Relaxed structures: CsHSe

In CsHSe, a fraction x of the Cs atoms was replaced by Rb. Every composition used one cell of 12 atoms with 4 of these sites, and the atoms and the lattice relaxed.

CsHSe (P-1), relaxed in WC (GPAW):
{"group": "P-1", "cell": {"a": 4.882, "b": 5.536, "c": 7.386, "alpha": 89.11, "beta": 76.83, "gamma": 89.96}, "sites": [["Cs", "2i", 0.2373, 0.2469, 0.2438], ["H", "2i", 0.4706, 0.7379, 0.4034], ["Se", "2i", 0.2624, 0.2532, 0.7413]]}

CsHSe (P-1), relaxed in LDA (CP2K):
{"group": "P-1", "cell": {"a": 4.806, "b": 5.403, "c": 7.239, "alpha": 88.26, "beta": 76.09, "gamma": 89.93}, "sites": [["Cs", "2i", 0.2331, 0.2443, 0.2397], ["H", "2i", 0.4647, 0.7275, 0.4138], ["Se", "2i", 0.2667, 0.2556, 0.7378]]}

Cs3RbH4Se4 (P1), relaxed in r2SCAN (our DFT code):
12
Lattice="-4.8711 5.6245 -0.1068 4.8804 5.6188 0.0201 3.3852 -0.0788 -7.2154" pbc="T T T"
Rb 0.042 6.966 -5.529
Cs 4.927 6.961 -5.488
Se 2.514 9.773 -5.462
Se 2.507 4.156 -5.418
H 1.428 9.78 -4.473
H 1.423 4.152 -4.427
H 1.979 7.008 -2.952
H 2.011 1.389 -2.696
Se 0.844 7.009 -2.019
Se 0.887 1.39 -1.752
Cs -1.535 4.184 -1.83
Cs 3.342 4.218 -1.767

Cs3RbH4Se4 (P1), relaxed in HSE06 (VASP):
12
Lattice="-4.935 5.6195 -0.0432 4.9457 5.6145 -0.0329 3.5173 -0.0857 -7.3313" pbc="T T T"
Cs 5.055 6.948 -5.6
Rb 0.1 6.952 -5.58
Se 2.62 4.139 -5.511
Se 2.628 9.763 -5.55
H 1.537 9.747 -4.567
H 1.531 4.145 -4.526
H 2.016 7.009 -2.961
H 2.018 1.396 -2.718
Se 0.883 7.004 -2.027
Se 0.9 1.39 -1.765
Cs -1.531 4.191 -1.823
Cs 3.411 4.206 -1.818

Cs3RbH4Se4 (P1), relaxed in AM05 (SIESTA):
12
Lattice="-4.9304 5.6017 -0.0383 4.9489 5.6052 0.0458 3.4615 -0.1365 -7.2706" pbc="T T T"
Rb 0.046 6.879 -5.51
Cs 5.004 6.877 -5.492
Se 2.574 4.072 -5.421
Se 2.584 9.681 -5.415
H 1.476 4.041 -4.394
H 1.487 9.596 -4.391
H 2.02 7.051 -2.955
H 2.02 1.432 -2.748
Se 0.885 6.999 -1.971
Se 0.892 1.395 -1.755
Cs -1.523 4.192 -1.783
Cs 3.416 4.206 -1.742

CsRbH2Se2 (P1), relaxed in PBEsol (our DFT code):
12
Lattice="-4.7464 5.4463 -0.1074 4.7565 5.4423 0.0417 3.2796 -0.0876 -7.0104" pbc="T T T"
Rb 0.018 6.736 -5.382
Se 2.416 4.014 -5.255
Rb 4.77 6.734 -5.307
Se 2.421 9.458 -5.288
H 1.364 4 -4.21
H 1.369 9.444 -4.243
H 1.981 1.347 -2.782
H 1.986 6.791 -2.815
Se 0.836 6.792 -1.878
Se 0.831 1.348 -1.845
Cs -1.502 4.072 -1.763
Cs 3.249 4.07 -1.689

CsRbH2Se2 (P1), relaxed in WC (GPAW):
12
Lattice="-4.7377 5.4564 -0.1092 4.7486 5.4532 0.0535 3.2638 -0.094 -7.0063" pbc="T T T"
Rb 0.013 6.743 -5.373
Rb 4.756 6.742 -5.291
Se 2.412 9.471 -5.273
Se 2.406 4.016 -5.245
H 1.346 3.994 -4.204
H 1.352 9.449 -4.232
H 1.981 1.353 -2.782
H 1.986 6.807 -2.81
Se 0.832 6.807 -1.874
Se 0.827 1.352 -1.846
Cs -1.504 4.081 -1.762
Cs 3.239 4.079 -1.681

CsRbH2Se2 (P1), relaxed in r2SCAN (our DFT code):
12
Lattice="-4.8213 5.5477 -0.0978 4.8303 5.5419 0.0081 3.3651 -0.075 -7.153" pbc="T T T"
Rb 0.049 6.874 -5.488
Se 2.48 4.101 -5.384
Rb 4.875 6.872 -5.435
Se 2.485 9.646 -5.429
H 1.425 4.102 -4.362
H 1.43 9.647 -4.407
H 1.999 1.364 -2.781
H 2.004 6.908 -2.826
Se 0.851 1.371 -1.867
Se 0.855 6.916 -1.911
Cs -1.517 4.145 -1.809
Cs 3.308 4.142 -1.756

CsRbH2Se2 (P1), relaxed in TM (VASP):
12
Lattice="-4.6142 5.587 -0.2693 4.6233 5.5834 0.1694 2.9718 -0.0669 -6.8459" pbc="T T T"
Rb -0.107 6.932 -5.336
Se 2.216 4.139 -5.173
Se 2.22 9.724 -5.223
Rb 4.512 6.93 -5.117
H 1.142 4.147 -4.155
H 1.146 9.732 -4.205
H 1.908 1.37 -2.671
H 1.912 6.956 -2.721
Se 0.724 1.38 -1.783
Cs -1.568 4.174 -1.839
Se 0.729 6.965 -1.833
Cs 3.051 4.173 -1.619

CsRbH2Se2 (P1), relaxed in HSE06 (VASP):
12
Lattice="-4.8824 5.5472 -0.0562 4.8918 5.5411 -0.0333 3.4702 -0.0758 -7.2554" pbc="T T T"
Se 2.577 4.1 -5.469
Rb 0.093 6.873 -5.547
Rb 4.98 6.87 -5.536
Se 2.582 9.644 -5.513
H 1.516 4.099 -4.453
H 1.521 9.643 -4.497
H 2.008 1.364 -2.804
H 2.012 6.909 -2.848
Se 0.87 1.371 -1.875
Se 0.875 6.915 -1.919
Cs -1.521 4.145 -1.809
Cs 3.366 4.142 -1.798

CsRbH2Se2 (P1), relaxed in AM05 (SIESTA):
12
Lattice="-4.8674 5.5444 -0.0679 4.8822 5.5442 0.0241 3.4099 -0.1031 -7.2041" pbc="T T T"
Rb 0.041 6.843 -5.497
Rb 4.916 6.843 -5.451
Se 2.54 4.072 -5.404
Se 2.548 9.617 -5.426
H 1.458 4.035 -4.361
H 1.465 9.579 -4.383
H 2.017 6.93 -2.855
H 2.01 1.386 -2.833
Se 0.857 1.38 -1.868
Se 0.864 6.924 -1.89
Cs -1.521 4.152 -1.783
Cs 3.354 4.151 -1.737

CsRb3H4Se4 (P1), relaxed in r2SCAN (our DFT code):
12
Lattice="-4.7516 5.4794 -0.0962 4.7601 5.4731 0.0002 3.3223 -0.0694 -7.0473" pbc="T T T"
Se 2.464 4.054 -5.402
Rb 0.071 6.807 -5.41
Rb 4.826 6.778 -5.361
Se 2.502 9.532 -5.26
H 1.369 4.061 -4.423
H 1.414 9.538 -4.274
H 1.969 6.814 -2.794
H 1.965 1.351 -2.747
Se 0.834 6.839 -1.863
Se 0.83 1.342 -1.815
Rb -1.495 4.093 -1.796
Cs 3.236 4.09 -1.716

CsRb3H4Se4 (P1), relaxed in HSE06 (VASP):
12
Lattice="-4.8076 5.4901 -0.0586 4.8168 5.4839 -0.0336 3.4153 -0.0725 -7.1407" pbc="T T T"
Se 2.546 4.058 -5.476
Rb 0.104 6.814 -5.464
Rb 4.915 6.791 -5.451
Se 2.574 9.547 -5.334
H 1.448 4.062 -4.5
H 1.485 9.554 -4.348
H 1.98 1.351 -2.765
H 1.984 6.837 -2.81
Se 0.854 6.846 -1.872
Se 0.85 1.351 -1.827
Rb -1.491 4.101 -1.796
Cs 3.298 4.098 -1.756

CsRb3H4Se4 (P1), relaxed in AM05 (SIESTA):
12
Lattice="-4.7698 5.5248 -0.0724 4.7806 5.5205 -0.0107 3.3621 -0.0782 -7.1059" pbc="T T T"
Se 2.512 4.078 -5.434
Rb 4.844 6.829 -5.414
Rb 0.068 6.851 -5.444
Se 2.541 9.603 -5.292
H 1.358 4.081 -4.469
H 1.418 9.597 -4.291
H 2.005 1.354 -2.771
H 2.016 6.899 -2.812
Se 0.841 6.895 -1.872
Se 0.833 1.359 -1.828
Rb -1.469 4.129 -1.782
Cs 3.272 4.126 -1.727

RbHSe (P-1), relaxed in PBEsol (our DFT code) (doubtful):
{"group": "P-1", "cell": {"a": 4.626, "b": 5.306, "c": 7.046, "alpha": 89.73, "beta": 77.26, "gamma": 89.98}, "sites": [["H", "2i", 0.464, 0.7465, 0.4002], ["Rb", "2i", 0.2445, 0.249, 0.2433], ["Se", "2i", 0.2504, 0.2509, 0.7458]]}

RbHSe (P-1), relaxed in r2SCAN (our DFT code):
{"group": "P-1", "cell": {"a": 4.685, "b": 5.389, "c": 7.142, "alpha": 90.03, "beta": 101.82, "gamma": 90.0}, "sites": [["H", "2i", 0.4703, 0.7495, 0.6093], ["Rb", "2i", 0.2443, 0.2498, 0.7555], ["Se", "2i", 0.2503, 0.2502, 0.2525]]}

RbHSe (P-1), relaxed in HSE06 (VASP):
{"group": "P-1", "cell": {"a": 4.743, "b": 5.402, "c": 7.198, "alpha": 89.89, "beta": 78.71, "gamma": 89.99}, "sites": [["H", "2i", 0.477, 0.7483, 0.3889], ["Rb", "2i", 0.2426, 0.2495, 0.2438], ["Se", "2i", 0.2493, 0.2504, 0.7484]]}

RbHSe (P-1), relaxed in AM05 (SIESTA):
{"group": "P-1", "cell": {"a": 4.715, "b": 5.435, "c": 7.194, "alpha": 89.65, "beta": 78.19, "gamma": 89.96}, "sites": [["H", "2i", 0.4652, 0.7451, 0.3933], ["Rb", "2i", 0.2404, 0.2488, 0.2428], ["Se", "2i", 0.2501, 0.2511, 0.7468]]}
